Relaxed structures: NaHg2

In NaHg2, every Na atom was replaced by La or Pb. Each began in the structure of NaHg2, and the atoms and the lattice relaxed within its symmetry.

NaHg2 (P6/mmm), relaxed in PBEsol (VASP):
{"group": "P6/mmm", "cell": {"a": 5.052, "c": 3.185}, "sites": [["Hg", "2d", "1/3", "2/3", 0.5], ["Na", "1a", 0, 0, 0]]}

NaHg2 (P6/mmm), relaxed in LDA (Quantum ESPRESSO):
{"group": "P6/mmm", "cell": {"a": 4.953, "c": 3.104}, "sites": [["Hg", "2d", "1/3", "2/3", 0.5], ["Na", "1a", 0, 0, 0]]}

LaHg2 (P6/mmm), relaxed in PBEsol (VASP):
{"group": "P6/mmm", "cell": {"a": 5.011, "c": 3.476}, "sites": [["Hg", "2d", "1/3", "2/3", 0.5], ["La", "1a", 0, 0, 0]]}

LaHg2 (P6/mmm), relaxed in LDA (Quantum ESPRESSO):
{"group": "P6/mmm", "cell": {"a": 4.955, "c": 3.427}, "sites": [["Hg", "2d", "1/3", "2/3", 0.5], ["La", "1a", 0, 0, 0]]}

PbHg2 (P6/mmm), relaxed in PBEsol (VASP):
{"group": "P6/mmm", "cell": {"a": 5.074, "c": 3.408}, "sites": [["Hg", "2d", "1/3", "2/3", 0.5], ["Pb", "1a", 0, 0, 0]]}

PbHg2 (P6/mmm), relaxed in LDA (Quantum ESPRESSO):
{"group": "P6/mmm", "cell": {"a": 4.995, "c": 3.366}, "sites": [["Hg", "2d", "1/3", "2/3", 0.5], ["Pb", "1a", 0, 0, 0]]}

PbHg2 (P6/mmm), held on the lattice of NaHg2, relaxed in PBEsol (VASP):
{"group": "P6/mmm", "cell": {"a": 5.053, "c": 3.184}, "sites": [["Hg", "2d", "1/3", "2/3", 0.5], ["Pb", "1a", 0, 0, 0]]}

PbHg2 (P6/mmm), held on the lattice of NaHg2, relaxed in LDA (Quantum ESPRESSO):
{"group": "P6/mmm", "cell": {"a": 4.953, "c": 3.104}, "sites": [["Hg", "2d", "1/3", "2/3", 0.5], ["Pb", "1a", 0, 0, 0]]}
